Relaxed structures: In4NAs2Sb

In In4NAs2Sb, every Sb atom was replaced by P or Bi. Each began in the structure of In4NAs2Sb, and the atoms and the lattice relaxed within its symmetry.

In4NAs2Sb (P3m1), relaxed in r2SCAN (our DFT code):
{"group": "P3m1", "cell": {"a": 4.187, "c": 13.986}, "sites": [["As", "1a", 0, 0, 0.9456], ["As", "1c", "2/3", "1/3", 0.203], ["In", "1a", 0, 0, 0.2736], ["In", "1a", 0, 0, 0.7585], ["In", "1c", "2/3", "1/3", 0.015], ["In", "1c", "2/3", "1/3", 0.4605], ["N", "1a", 0, 0, 0.4285], ["Sb", "1c", "2/3", "1/3", 0.6663]]}

In4NAs2Sb (P3m1), relaxed in PBEsol (our DFT code):
{"group": "P3m1", "cell": {"a": 4.16, "c": 13.965}, "sites": [["As", "1a", 0, 0, 0.9455], ["As", "1c", "2/3", "1/3", 0.2031], ["In", "1a", 0, 0, 0.2743], ["In", "1a", 0, 0, 0.759], ["In", "1c", "2/3", "1/3", 0.0156], ["In", "1c", "2/3", "1/3", 0.4592], ["N", "1a", 0, 0, 0.4291], ["Sb", "1c", "2/3", "1/3", 0.6652]]}

In4NAs2Sb (P3m1), relaxed in BEEF-vdW (VASP):
{"group": "P3m1", "cell": {"a": 4.269, "c": 14.285}, "sites": [["As", "1a", 0, 0, 0.946], ["As", "1c", "2/3", "1/3", 0.203], ["In", "1a", 0, 0, 0.2733], ["In", "1a", 0, 0, 0.759], ["In", "1c", "2/3", "1/3", 0.0153], ["In", "1c", "2/3", "1/3", 0.4601], ["N", "1a", 0, 0, 0.4276], ["Sb", "1c", "2/3", "1/3", 0.6668]]}

In4NAs2Sb (P3m1), relaxed in r2SCAN+SOC (our DFT code):
{"group": "P3m1", "cell": {"a": 4.184, "c": 13.987}, "sites": [["As", "1a", 0, 0, 0.9456], ["As", "1c", "2/3", "1/3", 0.203], ["In", "1a", 0, 0, 0.2737], ["In", "1a", 0, 0, 0.7586], ["In", "1c", "2/3", "1/3", 0.0151], ["In", "1c", "2/3", "1/3", 0.4603], ["N", "1a", 0, 0, 0.4286], ["Sb", "1c", "2/3", "1/3", 0.6662]]}

In4NAs2Sb (P3m1), relaxed in HSE06 (our DFT code):
{"group": "P3m1", "cell": {"a": 4.182, "c": 13.971}, "sites": [["As", "1a", 0, 0, 0.9454], ["As", "1c", "2/3", "1/3", 0.2031], ["In", "1a", 0, 0, 0.2739], ["In", "1a", 0, 0, 0.7583], ["In", "1c", "2/3", "1/3", 0.0149], ["In", "1c", "2/3", "1/3", 0.4606], ["N", "1a", 0, 0, 0.4284], ["Sb", "1c", "2/3", "1/3", 0.6662]]}

In4NAs2Sb (P3m1), relaxed in LDA (CP2K):
{"group": "P3m1", "cell": {"a": 4.134, "c": 13.858}, "sites": [["As", "1a", 0, 0, 0.9452], ["As", "1c", "2/3", "1/3", 0.2032], ["In", "1a", 0, 0, 0.274], ["In", "1a", 0, 0, 0.7582], ["In", "1c", "2/3", "1/3", 0.0152], ["In", "1c", "2/3", "1/3", 0.46], ["N", "1a", 0, 0, 0.4296], ["Sb", "1c", "2/3", "1/3", 0.6655]]}

In4NAs2P (P3m1), relaxed in BEEF-vdW (VASP):
{"group": "P3m1", "cell": {"a": 4.16, "c": 13.714}, "sites": [["As", "1a", 0, 0, 0.9315], ["As", "1c", "2/3", "1/3", 0.203], ["In", "1a", 0, 0, 0.2815], ["In", "1a", 0, 0, 0.7348], ["In", "1c", "2/3", "1/3", 0.008], ["In", "1c", "2/3", "1/3", 0.48], ["N", "1a", 0, 0, 0.4417], ["P", "1c", "2/3", "1/3", 0.6704]]}

In4NAs2P (P3m1), relaxed in r2SCAN+SOC (our DFT code):
{"group": "P3m1", "cell": {"a": 4.088, "c": 13.452}, "sites": [["As", "1a", 0, 0, 0.9319], ["As", "1c", "2/3", "1/3", 0.2032], ["In", "1a", 0, 0, 0.2811], ["In", "1a", 0, 0, 0.7355], ["In", "1c", "2/3", "1/3", 0.0083], ["In", "1c", "2/3", "1/3", 0.4791], ["N", "1a", 0, 0, 0.4419], ["P", "1c", "2/3", "1/3", 0.67]]}

In4NAs2P (P3m1), relaxed in HSE06 (our DFT code):
{"group": "P3m1", "cell": {"a": 4.088, "c": 13.425}, "sites": [["As", "1a", 0, 0, 0.9321], ["As", "1c", "2/3", "1/3", 0.2036], ["In", "1a", 0, 0, 0.281], ["In", "1a", 0, 0, 0.7355], ["In", "1c", "2/3", "1/3", 0.0082], ["In", "1c", "2/3", "1/3", 0.4791], ["N", "1a", 0, 0, 0.4417], ["P", "1c", "2/3", "1/3", 0.6699]]}

In4NAs2Bi (P3m1), relaxed in PBEsol (our DFT code):
{"group": "P3m1", "cell": {"a": 4.151, "c": 14.312}, "sites": [["As", "1a", 0, 0, 0.9505], ["As", "1c", "2/3", "1/3", 0.2024], ["Bi", "1c", "2/3", "1/3", 0.6624], ["In", "1a", 0, 0, 0.2729], ["In", "1a", 0, 0, 0.7689], ["In", "1c", "2/3", "1/3", 0.0196], ["In", "1c", "2/3", "1/3", 0.4497], ["N", "1a", 0, 0, 0.4245]]}

In4NAs2Bi (P3m1), relaxed in BEEF-vdW (VASP):
{"group": "P3m1", "cell": {"a": 4.262, "c": 14.684}, "sites": [["As", "1a", 0, 0, 0.9518], ["As", "1c", "2/3", "1/3", 0.2022], ["Bi", "1c", "2/3", "1/3", 0.6641], ["In", "1a", 0, 0, 0.2714], ["In", "1a", 0, 0, 0.7702], ["In", "1c", "2/3", "1/3", 0.0198], ["In", "1c", "2/3", "1/3", 0.4493], ["N", "1a", 0, 0, 0.4221]]}

In4NAs2Bi (P3m1), relaxed in r2SCAN+SOC (our DFT code):
{"group": "P3m1", "cell": {"a": 4.183, "c": 14.302}, "sites": [["As", "1a", 0, 0, 0.9504], ["As", "1c", "2/3", "1/3", 0.2027], ["Bi", "1c", "2/3", "1/3", 0.6628], ["In", "1a", 0, 0, 0.2725], ["In", "1a", 0, 0, 0.7675], ["In", "1c", "2/3", "1/3", 0.0189], ["In", "1c", "2/3", "1/3", 0.4516], ["N", "1a", 0, 0, 0.4245]]}

In4NAs2Bi (P3m1), relaxed in HSE06 (our DFT code):
{"group": "P3m1", "cell": {"a": 4.177, "c": 14.292}, "sites": [["As", "1a", 0, 0, 0.9503], ["As", "1c", "2/3", "1/3", 0.2026], ["Bi", "1c", "2/3", "1/3", 0.6636], ["In", "1a", 0, 0, 0.2726], ["In", "1a", 0, 0, 0.7675], ["In", "1c", "2/3", "1/3", 0.0187], ["In", "1c", "2/3", "1/3", 0.4515], ["N", "1a", 0, 0, 0.4241]]}

In4NAs2Bi (P3m1), relaxed in LDA (CP2K):
{"group": "P3m1", "cell": {"a": 4.127, "c": 14.16}, "sites": [["As", "1a", 0, 0, 0.9496], ["As", "1c", "2/3", "1/3", 0.2027], ["Bi", "1c", "2/3", "1/3", 0.6629], ["In", "1a", 0, 0, 0.2729], ["In", "1a", 0, 0, 0.7671], ["In", "1c", "2/3", "1/3", 0.0189], ["In", "1c", "2/3", "1/3", 0.4514], ["N", "1a", 0, 0, 0.4256]]}
